Trigonal SnMoS2Se2 from first principles

The starting structure is that of SnSe2 (P-3m1), with 1/2 of the Se replaced by S and 1/2 of the Sn replaced by Mo in one ordered arrangement.

Structure relaxed by rev-vdW-DF2 in the program VASP. Also run on that structure: the hybrid HSE06 (VASP) and MVS (VASP). Relaxed separately: r2SCAN+rVV10 (VASP).

Computing times, on virtual CPUs of a shared AMD EPYC server
Method | k-points | One run
rev-vdW-DF2 (VASP) | 13×13×3 | 99 s on 2 CPUs
r2SCAN+rVV10 (VASP) | 13×13×3 | 3.5 min on 8 CPUs
MVS (VASP) | 13×13×3 | 4.2 min on 1 CPU
HSEsol (VASP) | 7×7×2 | 7.8 min on 16 CPUs
HSE06 (VASP) | 14×14×4 | 75 min on 16 CPUs
RPA@r2SCAN (VASP) | n/a | 1.9 h on 16 CPUs
One run is the wall time to compute the 6-atom cell from scratch, at fixed geometry with those k-points, plus any analysis of its bands, orbitals and charges, which differs between methods. HSE06 (VASP) takes its exact exchange from every second k-point along each axis. The RPA's time for a cell covers about twenty starts of its program, on the primitive cell and several k-meshes, which count as one run.

A machine-learned potential finds that this structure, once disturbed, distorts and gains at least 76 meV per atom. The formation energy's elemental references include the S8 molecule. HSE06 tends to make a metal's bands too wide and its moments too large, so a GGA is often nearer to measurement. MVS is the meta-GGA “made very simple”, a forerunner of SCAN. The density of states is a broadened average over interpolated bands, and can be 20% or more from the value at the Fermi level itself.

Trigonal, P-3m1 (No. 164), with a = 3.532 Å, c = 11.959 Å
S 2d (1/3, 2/3, 0.1290)
Se 2d (2/3, 1/3, 0.3671)
Mo 1b (0, 0, 1/2)
Sn 1a (0, 0, 0)

The RPA's numerical error is about 5 meV per atom in a crystal with a clear gap and 15 in one without, or at times three times that, so it doesn't resolve smaller differences. In RPA@r2SCAN (VASP), at the rev-vdW-DF2 geometry and so with some strain energy, this crystal's formation energy from the elements is −0.500 eV/atom.

Method | Formation energy (eV/atom) | Volume per atom (Å³) | Density of states at E_F (states/eV per atom)
rev-vdW-DF2 | −0.425 | 21.54 | 0.28
HSE06 | n/a | n/a | 0.12
r2SCAN+rVV10 | −0.486 | 21.81 | 0.22
MVS | n/a | n/a | 0.20

It has no band gap in rev-vdW-DF2, and the states at the Fermi level are mainly Mo d and Se p. It has none in HSE06 either.